Relaxed structures: Mg5TiIr6

The outermost plane of Mg on both faces of a (001) film of Mg5TiIr6 was replaced by Zn, Cd or In. The film has 24 atoms in its cell. They relaxed, at the in-plane lattice that an earlier step gave it.

A (001) film of Mg5TiIr6, about 13 Å thick ({110} on the underlying cubic axes), relaxed in PBEsol:
24
Lattice="6.1904 0 0 0 4.3404 0 0 0 23.9417" pbc="T T F"
Mg 0 0 6.224
Mg 3.095 0 6.427
Ir 1.42 2.17 6.761
Ir 4.77 2.17 6.761
Ir 1.488 0 8.644
Ir 4.702 0 8.644
Ti 0 2.17 8.817
Mg 3.095 2.17 8.79
Mg 3.095 0 10.816
Mg 0 0 10.881
Ir 1.521 2.17 10.912
Ir 4.67 2.17 10.912
Ir 1.574 0 13.03
Ir 4.616 0 13.03
Mg 0 2.17 13.126
Mg 3.095 2.17 13.061
Ti 3.095 0 15.125
Mg 0 0 15.151
Ir 1.607 2.17 15.298
Ir 4.583 2.17 15.298
Ir 1.675 0 17.18
Ir 4.515 0 17.18
Mg 0 2.17 17.515
Mg 3.095 2.17 17.718

A (001) film of Mg5TiIr6, about 13 Å thick ({110} on the underlying cubic axes), with Zn for the outermost Mg, relaxed in PBEsol:
24
Lattice="6.1904 0 0 0 4.3404 0 0 0 24.4922" pbc="T T F"
Zn 0 0 6.721
Mg 3.095 0 6.686
Ir 1.348 2.17 7.01
Ir 4.842 2.17 7.01
Ir 1.506 0 8.937
Ir 4.684 0 8.937
Mg 3.095 2.17 9.012
Ti 0 2.17 9.116
Mg 3.095 0 11.109
Mg 0 0 11.163
Ir 1.532 2.17 11.173
Ir 4.658 2.17 11.173
Ir 1.563 0 13.32
Ir 4.627 0 13.32
Mg 3.095 2.17 13.33
Mg 0 2.17 13.383
Ti 3.095 0 15.376
Mg 0 0 15.481
Ir 1.589 2.17 15.555
Ir 4.601 2.17 15.555
Ir 1.747 0 17.483
Ir 4.444 0 17.483
Mg 0 2.17 17.807
Zn 3.095 2.17 17.771

A (001) film of Mg5TiIr6, about 13 Å thick ({110} on the underlying cubic axes), with Cd for the outermost Mg, relaxed in PBEsol:
24
Lattice="6.1904 0 0 0 4.3404 0 0 0 24.4922" pbc="T T F"
Cd 0 0 6.267
Mg 3.095 0 6.686
Ir 1.4 2.17 7.045
Ir 4.791 2.17 7.045
Ir 1.492 0 8.913
Ir 4.698 0 8.913
Ti 0 2.17 9.106
Mg 3.095 2.17 9.059
Mg 0 0 11.15
Mg 3.095 0 11.084
Ir 1.524 2.17 11.19
Ir 4.666 2.17 11.19
Ir 1.571 0 13.302
Ir 4.619 0 13.302
Mg 3.095 2.17 13.342
Mg 0 2.17 13.409
Mg 0 0 15.433
Ti 3.095 0 15.387
Ir 1.603 2.17 15.579
Ir 4.588 2.17 15.579
Ir 1.696 0 17.447
Ir 4.495 0 17.447
Mg 0 2.17 17.806
Cd 3.095 2.17 18.225

A (001) film of Mg5TiIr6, about 13 Å thick ({110} on the underlying cubic axes), with In for the outermost Mg, relaxed in PBEsol:
24
Lattice="6.1904 0 0 0 4.3404 0 0 0 24.4922" pbc="T T F"
In 0 0 6.416
Mg 3.095 0 6.708
Ir 1.472 2.17 6.992
Ir 4.719 2.17 6.992
Ir 1.497 0 8.959
Ir 4.693 0 8.959
Mg 3.095 2.17 9.047
Ti 0 2.17 9.051
Mg 3.095 0 11.122
Mg 0 0 11.175
Ir 1.522 2.17 11.157
Ir 4.669 2.17 11.157
Ir 1.574 0 13.335
Ir 4.617 0 13.335
Mg 3.095 2.17 13.317
Mg 0 2.17 13.37
Mg 0 0 15.445
Ti 3.095 0 15.442
Ir 1.598 2.17 15.533
Ir 4.592 2.17 15.533
Ir 1.624 0 17.5
Ir 4.567 0 17.5
Mg 0 2.17 17.784
In 3.095 2.17 18.077
